Relaxed structures: TaMoS2Se2

In TaMoS2Se2, one S atom in 8 (next to 3 Ta) was replaced by N or I. All runs used one cell of 24 atoms, in which the atoms and the lattice relaxed.

N substituting for S (next to 3 Ta) in TaMoS2Se2 (P3m1), 1 in 8, relaxed in PBE+D3(BJ) (VASP):
{"group": "P3m1", "cell": {"a": 6.546, "c": 12.39}, "sites": [["Mo", "1a", 0, 0, 0.76], ["Mo", "3d", 0, 0.5, 0.76], ["N", "1a", 0, 0, 0.162], ["S", "1c", "2/3", "1/3", 0.8812], ["S", "3d", 0.1666, 0.3332, 0.8815], ["S", "3d", 0.5008, 0.0016, 0.1098], ["Se", "1a", 0, 0, 0.3882], ["Se", "1c", "2/3", "1/3", 0.6231], ["Se", "3d", 0.0041, 0.502, 0.3757], ["Se", "3d", 0.1669, 0.3338, 0.6234], ["Ta", "1c", "2/3", "1/3", 0.2377], ["Ta", "3d", 0.1601, 0.3202, 0.2322]]}

I substituting for S (next to 3 Ta) in TaMoS2Se2 (P3m1), 1 in 8, relaxed in PBE+D3(BJ) (VASP):
{"group": "P3m1", "cell": {"a": 6.618, "c": 12.625}, "sites": [["I", "1a", 0, 0, 0.0939], ["Mo", "1a", 0, 0, 0.7554], ["Mo", "3d", 0.5003, 0.0005, 0.7546], ["S", "1c", "2/3", "1/3", 0.874], ["S", "3d", 0.1678, 0.3356, 0.8731], ["S", "3d", 0.502, 0.004, 0.1244], ["Se", "1a", 0, 0, 0.3749], ["Se", "1c", "2/3", "1/3", 0.6217], ["Se", "3d", 0.1662, 0.3323, 0.6217], ["Se", "3d", 0.5007, 0.0015, 0.3882], ["Ta", "1c", "2/3", "1/3", 0.2493], ["Ta", "3d", 0.1772, 0.3544, 0.2482]]}
